Relaxed structures: Ba2InGaO5

In Ba2InGaO5, a fraction x of the Ga atoms was replaced by Al. Every composition used one cell of 18 atoms with 2 of these sites, and the atoms and the lattice relaxed.

Ba2InGaO5 (Ima2), relaxed in rMS-RPBEl (VASP):
{"group": "Ima2", "cell": {"a": 15.759, "b": 6.181, "c": 6.0}, "sites": [["Ba", "8c", 0.1185, 0.5062, 0.5052], ["Ga", "4b", 0.25, 0.0641, 0.5065], ["In", "4a", 0, 0, 0.5038], ["O", "4b", 0.25, 0.2272, 0.7743], ["O", "8c", 0.0117, 0.2482, 0.7552], ["O", "8c", 0.1465, 0.5716, 0.9944]]}

Ba4In2AlGaO10 (Imm2), relaxed in rMS-RPBEl (VASP):
{"group": "Imm2", "cell": {"a": 5.966, "b": 15.596, "c": 6.195}, "sites": [["Al", "2b", 0, 0.5, 0.5788], ["Ba", "4d", 0, 0.1308, 0.9953], ["Ba", "4d", 0, 0.3687, 0.0174], ["Ga", "2a", 0, 0, 0.4315], ["In", "4d", 0, 0.2517, 0.5051], ["O", "4c", 0.245, 0.5, 0.7488], ["O", "4d", 0, 0.1033, 0.5729], ["O", "4d", 0, 0.4009, 0.439], ["O", "8e", 0.2498, 0.2391, 0.2552]]}

Ba4In2AlGaO10 (Imm2), relaxed in r2SCAN (our DFT code):
{"group": "Imm2", "cell": {"a": 5.901, "b": 15.424, "c": 6.136}, "sites": [["Al", "2b", 0, 0.5, 0.5786], ["Ba", "4d", 0, 0.1303, 0.9961], ["Ba", "4d", 0, 0.3693, 0.016], ["Ga", "2a", 0, 0, 0.4324], ["In", "4d", 0, 0.2516, 0.5048], ["O", "4c", 0.2448, 0.5, 0.7495], ["O", "4d", 0, 0.104, 0.5711], ["O", "4d", 0, 0.4003, 0.4411], ["O", "8e", 0.2499, 0.2395, 0.255]]}

Ba2InAlO5 (Imma), relaxed in rMS-RPBEl (VASP):
{"group": "Imma", "cell": {"a": 5.92, "b": 15.511, "c": 6.192}, "sites": [["Al", "4e", 0, 0.25, 0.4193], ["Ba", "8h", 0, 0.1193, 0.9849], ["In", "4b", 0, 0, 0.5], ["O", "4c", 0.25, 0.25, 0.25], ["O", "8g", 0.25, 0.01, 0.25], ["O", "8h", 0, 0.151, 0.5611]]}
